Relaxed structures: MgCd3S2Se2

Biaxial strain was applied to MgCd3S2Se2 in the (001) plane. Positive strain is tensile. Indices refer to the conventional cell of the ordered crystal (Cm). The atoms and the rest of the lattice relaxed, so that the only stress is the imposed one.

MgCd3S2Se2 (Cm), -1% biaxial strain in the (001) plane, relaxed in PBEsol (VASP):
{"group": "Cm", "cell": {"a": 13.759, "b": 4.145, "c": 7.304, "beta": 99.26}, "sites": [["Cd", "2a", 0.2557, 0, 0.7513], ["Cd", "2a", 0.493, 0, 0.4934], ["Cd", "2a", 0.4951, 0.5, 0.0005], ["Mg", "2a", 0.2577, 0.5, 0.2538], ["S", "2a", 0.3075, 0, 0.43], ["S", "2a", 0.3099, 0.5, 0.9445], ["Se", "2a", 0.0622, 0, 0.6872], ["Se", "2a", 0.0689, 0.5, 0.1894]]}

MgCd3S2Se2 (Cm), -2% biaxial strain in the (001) plane, relaxed in PBEsol (VASP):
{"group": "Cm", "cell": {"a": 13.619, "b": 4.103, "c": 7.38, "beta": 98.47}, "sites": [["Cd", "2a", 0.2563, 0, 0.7512], ["Cd", "2a", 0.4934, 0, 0.4927], ["Cd", "2a", 0.4954, 0.5, 0.9996], ["Mg", "2a", 0.2582, 0.5, 0.2537], ["S", "2a", 0.3069, 0, 0.4309], ["S", "2a", 0.3092, 0.5, 0.9451], ["Se", "2a", 0.0619, 0, 0.6875], ["Se", "2a", 0.0687, 0.5, 0.1894]]}

MgCd3S2Se2 (Cm), -3% biaxial strain in the (001) plane, relaxed in PBEsol (VASP):
{"group": "Cm", "cell": {"a": 13.481, "b": 4.061, "c": 7.456, "beta": 97.75}, "sites": [["Cd", "2a", 0.2569, 0, 0.7508], ["Cd", "2a", 0.4939, 0, 0.492], ["Cd", "2a", 0.4957, 0.5, 0.9988], ["Mg", "2a", 0.2588, 0.5, 0.2536], ["S", "2a", 0.3064, 0, 0.4317], ["S", "2a", 0.3084, 0.5, 0.9457], ["Se", "2a", 0.0614, 0, 0.6879], ["Se", "2a", 0.0685, 0.5, 0.1895]]}

MgCd3S2Se2 (Cm), -3% biaxial strain in the (001) plane, other dimensions held, relaxed in PBEsol (VASP):
{"group": "Cm", "cell": {"a": 13.481, "b": 4.061, "c": 7.223, "beta": 99.79}, "sites": [["Cd", "2a", 0.2566, 0, 0.7498], ["Cd", "2a", 0.4927, 0, 0.4916], ["Cd", "2a", 0.495, 0.5, 0.0002], ["Mg", "2a", 0.2589, 0.5, 0.2532], ["S", "2a", 0.306, 0, 0.4299], ["S", "2a", 0.3087, 0.5, 0.9455], ["Se", "2a", 0.0619, 0, 0.6887], ["Se", "2a", 0.07, 0.5, 0.1912]]}
